Relaxed structures: GaAlAs2

One point defect at a time was put into GaAlAs2: Ga-on-Al antisite; Ga-on-As antisite. The perfect cell has 40 atoms. Its lattice was held, and the atoms relaxed.

GaAlAs2 (I-42d), relaxed in r2SCAN0:
{"group": "I-42d", "cell": {"a": 5.648, "c": 11.299}, "sites": [["Al", "4b", 0, 0, 0.5], ["As", "8d", 0.2498, 0.25, 0.125], ["Ga", "4a", 0, 0, 0]]}

A neutral Ga-on-Al antisite in GaAlAs2 (I-42d), 40-atom cell, relaxed in r2SCAN:
{"group": "I-4", "cell": {"a": 12.684, "c": 11.35}, "sites": [["Al", "2c", 0, 0.5, 0.25], ["Al", "8g", 0.0998, 0.7999, 0.7499], ["Al", "8g", 0.1, 0.3, 0.0001], ["As", "8g", 0.05, 0.65, 0.1251], ["As", "8g", 0.05, 0.65, 0.6249], ["As", "8g", 0.05, 0.15, 0.875], ["As", "8g", 0.0501, 0.15, 0.375], ["As", "8g", 0.2499, 0.2499, 0.1251], ["Ga", "2a", 0, 0, 0], ["Ga", "2b", 0, 0, 0.5], ["Ga", "2d", 0, 0.5, 0.75], ["Ga", "8g", 0.1, 0.8001, 0.2502], ["Ga", "8g", 0.1, 0.2999, 0.5001]]}

A neutral Ga-on-Al antisite in GaAlAs2 (I-42d), 40-atom cell, relaxed in PBEsol:
{"group": "I-4", "cell": {"a": 12.672, "c": 11.339}, "sites": [["Al", "2c", 0, 0.5, 0.25], ["Al", "8g", 0.0998, 0.7999, 0.7499], ["Al", "8g", 0.0999, 0.3, 0.0001], ["As", "8g", 0.0497, 0.6498, 0.6249], ["As", "8g", 0.0499, 0.15, 0.3751], ["As", "8g", 0.0502, 0.1498, 0.875], ["As", "8g", 0.0503, 0.6501, 0.1251], ["As", "8g", 0.2499, 0.2499, 0.6251], ["Ga", "2a", 0, 0, 0], ["Ga", "2b", 0, 0, 0.5], ["Ga", "2d", 0, 0.5, 0.75], ["Ga", "8g", 0.1, 0.8001, 0.2502], ["Ga", "8g", 0.1, 0.2999, 0.5001]]}

A neutral Ga-on-Al antisite in GaAlAs2 (I-42d), 40-atom cell, relaxed in HSE06:
{"group": "I-4", "cell": {"a": 12.708, "c": 11.368}, "sites": [["Al", "2c", 0, 0.5, 0.25], ["Al", "8g", 0.0999, 0.7999, 0.75], ["Al", "8g", 0.1, 0.3, 0], ["As", "8g", 0.0498, 0.6499, 0.125], ["As", "8g", 0.0499, 0.1502, 0.875], ["As", "8g", 0.0502, 0.6501, 0.625], ["As", "8g", 0.0502, 0.15, 0.3748], ["As", "8g", 0.2498, 0.2499, 0.125], ["Ga", "2a", 0, 0, 0], ["Ga", "2b", 0, 0, 0.5], ["Ga", "2d", 0, 0.5, 0.75], ["Ga", "8g", 0.1, 0.3, 0.5], ["Ga", "8g", 0.1, 0.8, 0.2501]]}

A neutral Ga-on-Al antisite in GaAlAs2 (I-42d), 40-atom cell, relaxed in r2SCAN0:
{"group": "I-4", "cell": {"a": 12.629, "c": 11.299}, "sites": [["Al", "2c", 0, 0.5, 0.25], ["Al", "8g", 0.0998, 0.8, 0.7499], ["Al", "8g", 0.0999, 0.3, 0.0001], ["As", "8g", 0.0499, 0.6499, 0.6249], ["As", "8g", 0.05, 0.15, 0.3751], ["As", "8g", 0.0501, 0.1499, 0.875], ["As", "8g", 0.0502, 0.6501, 0.1251], ["As", "8g", 0.25, 0.25, 0.1251], ["Ga", "2a", 0, 0, 0], ["Ga", "2b", 0, 0, 0.5], ["Ga", "2d", 0, 0.5, 0.75], ["Ga", "8g", 0.1, 0.8001, 0.2502], ["Ga", "8g", 0.1, 0.2999, 0.5001]]}

A neutral Ga-on-As antisite in GaAlAs2 (I-42d), 40-atom cell, spin-polarized, relaxed in r2SCAN:
40
Lattice="-2.8362 -8.5087 -5.6752 2.8362 8.5087 -5.6752 8.5087 -2.8362 5.6752" pbc="T T T"
Al 2.852 -0.037 -8.591
Ga 0.004 -2.824 -8.494
As 1.425 -4.248 -7.09
As 4.228 -1.407 -7.101
Ga 1.422 1.51 -7.092
Al -0.009 -5.659 -5.683
Ga 2.836 -2.84 -5.669
Al 5.645 0.022 -5.698
Ga 2.853 2.773 -5.607
As 1.424 -7.073 -4.272
As 4.26 -4.262 -4.261
As 7.038 -1.422 -4.323
As 4.228 7.083 -4.284
As 1.432 -1.434 -4.227
As 4.305 1.417 -4.197
As 1.443 4.264 -4.231
Al 5.668 -2.823 -2.855
Ga 8.49 -0.07 -2.907
Ga 2.831 -5.659 -2.834
Al -0.01 -2.867 -2.827
Ga 2.851 0.004 -2.821
Al 5.706 2.84 -2.803
As 4.248 -7.078 -1.424
As 1.407 -4.275 -1.396
As 7.092 -4.225 -1.425
As 4.26 -1.421 -1.41
As 1.418 1.42 -1.419
As 7.131 1.403 -1.427
As 9.921 4.244 -1.428
Ga 5.668 -5.656 -0.009
Al 2.834 -2.844 -0.01
Ga 5.688 0.011 -0.018
Al 8.527 2.817 0.009
Al 8.478 -2.874 0.072
As 7.074 -7.083 1.399
As 4.252 -4.247 1.42
As 7.086 -1.394 1.437
Ga 5.665 -2.837 2.843
Al 8.52 0.02 2.847
Ga 8.49 -2.833 5.652

A neutral Ga-on-As antisite in GaAlAs2 (I-42d), 40-atom cell, spin-polarized, relaxed in PBEsol (doubtful):
40
Lattice="-2.8336 -8.5007 -5.6693 2.8336 8.5007 -5.6693 8.5007 -2.8336 5.6693" pbc="T T T"
Al 2.799 -0.071 -8.555
Ga 0.008 -2.8 -8.475
Ga 1.446 1.463 -7.155
As 1.42 -4.236 -7.08
As 4.246 -1.421 -7.112
Al -0.001 -5.666 -5.67
Ga 2.855 -2.838 -5.667
Ga 8.476 -2.824 -5.683
Al 5.636 0.025 -5.691
Al 0.069 -0.007 -5.593
Ga 2.745 2.784 -5.577
As 1.407 -7.105 -4.258
As 7.065 -1.385 -4.294
As 4.218 7.043 -4.313
As 4.25 -4.256 -4.239
As 1.454 -1.45 -4.204
As 4.259 1.419 -4.215
Al 5.681 -2.805 -2.854
Ga 8.531 -0.013 -2.869
Ga 2.81 -5.676 -2.84
Al -0.008 -2.872 -2.818
Ga 2.853 -0.003 -2.805
Al 5.677 2.846 -2.817
As 4.244 -7.057 -1.416
As 1.363 -4.325 -1.397
As 7.13 -4.175 -1.412
As 4.255 -1.431 -1.404
As 1.415 1.413 -1.415
As 7.098 1.411 -1.433
As 9.915 4.238 -1.424
Ga 5.68 -5.628 -0.026
Al 2.817 -2.874 -0.029
Ga 5.683 0.002 -0.016
Al 8.496 2.825 0.006
As 7.074 -7.051 1.374
As 4.255 -4.245 1.41
As 7.097 -1.394 1.422
As 9.915 1.457 1.472
Ga 5.682 -2.843 2.827
Al 8.501 0.02 2.859
